Crystal record: Ca2AgSi (Amm2)

The starting structure is that of CaAg (Cmcm), with half of the Ag replaced by Si in one ordered arrangement.

How was it computed?
PBE: plane-wave DFT (VASP), gave the structure

Computing times, on virtual CPUs of a shared server
Method | k-points | One run
PBE (VASP) | 8×10×10 | 2.3 min on 1 CPU
One run is the wall time to compute the 4-atom cell from scratch, at fixed geometry with those k-points, plus any analysis of its bands, orbitals and charges, which differs between methods.

The density of states is a broadened average over interpolated bands, and can be 20% or more from the value at the Fermi level itself. The Fermi velocity is from interpolated bands, which at times puts it 10 to 20% too low.

Where are the atoms?
The crystal is orthorhombic (Amm2). Its primitive cell in JSON:
{"lattice_angstrom": [[4.5816, 0.0, 0.0], [0.0, 1.9559, 5.6835], [0.0, -1.9559, 5.6835]], "species": ["Si", "Ca", "Ca", "Ag"], "fractional": [[0.0, 0.4309, 0.4309], [0.5, 0.8571, 0.8571], [0.0, 0.1476, 0.1476], [0.5, 0.5644, 0.5644]]}

What does the calculation predict?
Property | PBE
Formation energy (eV/atom) | −0.340
Volume per atom (Å³) | 25.47
Density of states at E_F (states/eV per atom) | 0.61
Highest phonon at Γ (cm⁻¹) | 240
Mean Fermi velocity (10⁵ m/s) | 3.7

It has no band gap in PBE, and the states at the Fermi level are mainly Ca d, Si p and Ag p. The machine-learned potential SevenNet-l3i5 has no result, as it relaxes the parent to another structure.

What is known of its stability?
At 0 K, PBE finds no imaginary vibration at the zone centre.